Relaxed structures: MgCuAs

In MgCuAs, one As atom in 8 was replaced by C, Se or Te. All runs used one cell of 24 atoms, in which the atoms and the lattice relaxed.

C substituting for As in MgCuAs (P4/nmm), 1 in 8, relaxed in PBEsol (VASP):
{"group": "I4mm", "cell": {"a": 7.761, "c": 12.417}, "sites": [["As", "2a", 0, 0, 0.1212], ["As", "4b", 0, 0.5, 0.1252], ["As", "8c", 0.2481, 0.2481, 0.3758], ["C", "2a", 0, 0, 0.6347], ["Cu", "8d", 0, 0.2302, 0.7434], ["Cu", "8d", 0, 0.2452, 0.2475], ["Mg", "2a", 0, 0, 0.4411], ["Mg", "2a", 0, 0, 0.9139], ["Mg", "4b", 0, 0.5, 0.4082], ["Mg", "8c", 0.2329, 0.2329, 0.5889]]}

Se substituting for As in MgCuAs (P4/nmm), 1 in 8, relaxed in PBEsol (VASP):
{"group": "I4mm", "cell": {"a": 7.906, "c": 12.635}, "sites": [["As", "2a", 0, 0, 0.1244], ["As", "4b", 0, 0.5, 0.123], ["As", "8c", 0.2498, 0.2498, 0.8755], ["Cu", "8d", 0, 0.2516, 0.25], ["Cu", "8d", 0, 0.2604, 0.7547], ["Mg", "2a", 0, 0, 0.4034], ["Mg", "2a", 0, 0, 0.9102], ["Mg", "4b", 0, 0.5, 0.4125], ["Mg", "8c", 0.246, 0.246, 0.0888], ["Se", "2a", 0, 0, 0.6149]]}

Te substituting for As in MgCuAs (P4/nmm), 1 in 8, relaxed in PBEsol (VASP):
{"group": "I4mm", "cell": {"a": 7.989, "c": 12.669}, "sites": [["As", "2a", 0, 0, 0.1285], ["As", "4b", 0, 0.5, 0.1217], ["As", "8c", 0.2491, 0.2491, 0.8752], ["Cu", "8d", 0, 0.2569, 0.2513], ["Cu", "8d", 0, 0.267, 0.755], ["Mg", "2a", 0, 0, 0.3944], ["Mg", "2a", 0, 0, 0.9092], ["Mg", "4b", 0, 0.5, 0.4131], ["Mg", "8c", 0.2383, 0.2383, 0.0883], ["Te", "2a", 0, 0, 0.6188]]}
